Monoclinic Rb2NaVO4 from first principles

The starting structure is that of Rb2NaMnO4 (P21/m), with Mn replaced by V.

Method
VASP relaxed the atoms and the lattice in PBE+U, with PBE PAW potentials (O, Na_pv, V_pv, Rb_sv), a 520 eV cutoff, Gaussian smearing of 0.05 eV, U = 3.25 eV on V d and 4×4×3 k-points along the computed cell's own vectors. r2SCAN was run once at that geometry, with no U, from the same starting spins. The spins are collinear and spin–orbit coupling is left out, so no moment has an orbital part. An atom's moment is the part within a sphere round it, so the atoms' moments needn't add up to the cell's.

Computing times, on virtual CPUs of a shared Intel Xeon server
Method | k-points | Work | Runs | Total CPU time
PBE+U (VASP) | 4×4×3 | 1 cell of 16 atoms, relaxed | 3 | 41 min
r2SCAN (VASP) | 4×4×3 | 1 cell of 16 atoms, fixed geometry | 1 | 34 min
A total includes any relaxation, mostly from another method's geometry, and further runs for band edges, spin states, other properties or references, whose cells and meshes can differ.

The PBE+U formation energy is against the pure elements, each relaxed by the same method but with no U on V. It includes the fitted corrections of Wang et al. (2021) that the Materials Project uses: −0.687 eV for each O and −1.700 eV for each V. In a test on known compounds, such values lay typically 0.05 eV per atom from measured enthalpies, and over 0.18 in one case of ten. It doesn't show whether the crystal is stable against other compounds.

Results
Net spin moment of the 16-atom cell: PBE+U gives 0.00 μB, r2SCAN gives 0.00 μB
Formation energy: PBE+U gives −2.308 eV/atom
Volume: PBE+U gives 18.78 Å³ per atom

In PBE+U the state given has no atom with a moment of 0.1 μB or more, and a gap at the computed k-points. Its spins started with sizes of 3 μB on V. The crystal was first relaxed from a start with parallel spins, and one other pattern of signs was then tried at that geometry. That ended with much the same moments as the first. An order that wasn't tried may lie lower. The relaxation kept the symmetry of the atoms and their starting spins. Any distortions of under 0.02 Å were then averaged out.

Structure
The crystal is monoclinic, P21/m (No. 11), with a = 6.100 Å, b = 6.140 Å, c = 8.033 Å, β = 93.1°. These and the sites are of the conventional cell, and the computed one has 16 atoms.

Element | Site | Position | Spin moment in PBE+U (μB) | Spin moment in r2SCAN (μB)
O | 4f | 0.3284, 0.0206, 0.8299 | 0.00 | 0.00
O | 2e | 0.2040, 1/4, 0.5289 | 0.00 | 0.00
O | 2e | 0.0798, 3/4, 0.1960 | 0.00 | 0.00
Na | 2e | 0.3827, 3/4, 0.0326 | 0.00 | 0.00
V | 2e | 0.1929, 1/4, 0.7453 | 0.00 | 0.00
Rb | 2e | 0.1227, 1/4, 0.1752 | 0.00 | 0.00
Rb | 2e | 0.6929, 1/4, 0.4809 | 0.00 | 0.00